Relaxed structures: NiTe2

Biaxial strain was applied to NiTe2 in the (0001) plane. Positive strain is tensile. The atoms and the rest of the lattice relaxed, so that the only stress is the imposed one.

NiTe2 (P-3m1), -2% biaxial strain in the (0001) plane, relaxed in PBE+D3(BJ) (VASP):
{"group": "P-3m1", "cell": {"a": 3.763, "c": 5.228}, "sites": [["Ni", "1a", 0, 0, 0], ["Te", "2d", "1/3", "2/3", 0.2575]]}

NiTe2 (P-3m1), -2% biaxial strain in the (0001) plane, relaxed in LDA (CP2K):
{"group": "P-3m1", "cell": {"a": 3.742, "c": 5.313}, "sites": [["Ni", "1a", 0, 0, 0], ["Te", "2d", "1/3", "2/3", 0.2518]]}

NiTe2 (P-3m1), -1% biaxial strain in the (0001) plane, relaxed in PBE+D3(BJ) (VASP):
{"group": "P-3m1", "cell": {"a": 3.801, "c": 5.162}, "sites": [["Ni", "1a", 0, 0, 0], ["Te", "2d", "1/3", "2/3", 0.2572]]}

NiTe2 (P-3m1), -1% biaxial strain in the (0001) plane, relaxed in LDA (CP2K):
{"group": "P-3m1", "cell": {"a": 3.781, "c": 5.244}, "sites": [["Ni", "1a", 0, 0, 0], ["Te", "2d", "1/3", "2/3", 0.2516]]}

NiTe2 (P-3m1), +1% biaxial strain in the (0001) plane, relaxed in PBE+D3(BJ) (VASP):
{"group": "P-3m1", "cell": {"a": 3.878, "c": 5.054}, "sites": [["Ni", "1a", 0, 0, 0], ["Te", "2d", "1/3", "2/3", 0.2562]]}

NiTe2 (P-3m1), +1% biaxial strain in the (0001) plane, relaxed in LDA (CP2K):
{"group": "P-3m1", "cell": {"a": 3.857, "c": 5.124}, "sites": [["Ni", "1a", 0, 0, 0], ["Te", "2d", "1/3", "2/3", 0.2512]]}

NiTe2 (P-3m1), +2% biaxial strain in the (0001) plane, relaxed in PBE+D3(BJ) (VASP):
{"group": "P-3m1", "cell": {"a": 3.916, "c": 5.002}, "sites": [["Ni", "1a", 0, 0, 0], ["Te", "2d", "1/3", "2/3", 0.2555]]}

NiTe2 (P-3m1), +2% biaxial strain in the (0001) plane, relaxed in r2SCAN+rVV10 (VASP):
{"group": "P-3m1", "cell": {"a": 3.926, "c": 5.183}, "sites": [["Ni", "1a", 0, 0, 0], ["Te", "2d", "1/3", "2/3", 0.2464]]}

NiTe2 (P-3m1), +2% biaxial strain in the (0001) plane, relaxed in LDA (CP2K):
{"group": "P-3m1", "cell": {"a": 3.895, "c": 5.069}, "sites": [["Ni", "1a", 0, 0, 0], ["Te", "2d", "1/3", "2/3", 0.2509]]}

NiTe2 (P-3m1), +2% biaxial strain in the (0001) plane, other dimensions held, relaxed in PBE+D3(BJ) (VASP):
{"group": "P-3m1", "cell": {"a": 3.916, "c": 5.107}, "sites": [["Ni", "1a", 0, 0, 0], ["Te", "2d", "1/3", "2/3", 0.2525]]}

NiTe2 (P-3m1), +2% biaxial strain in the (0001) plane, other dimensions held, relaxed in LDA (CP2K):
{"group": "P-3m1", "cell": {"a": 3.895, "c": 5.182}, "sites": [["Ni", "1a", 0, 0, 0], ["Te", "2d", "1/3", "2/3", 0.247]]}
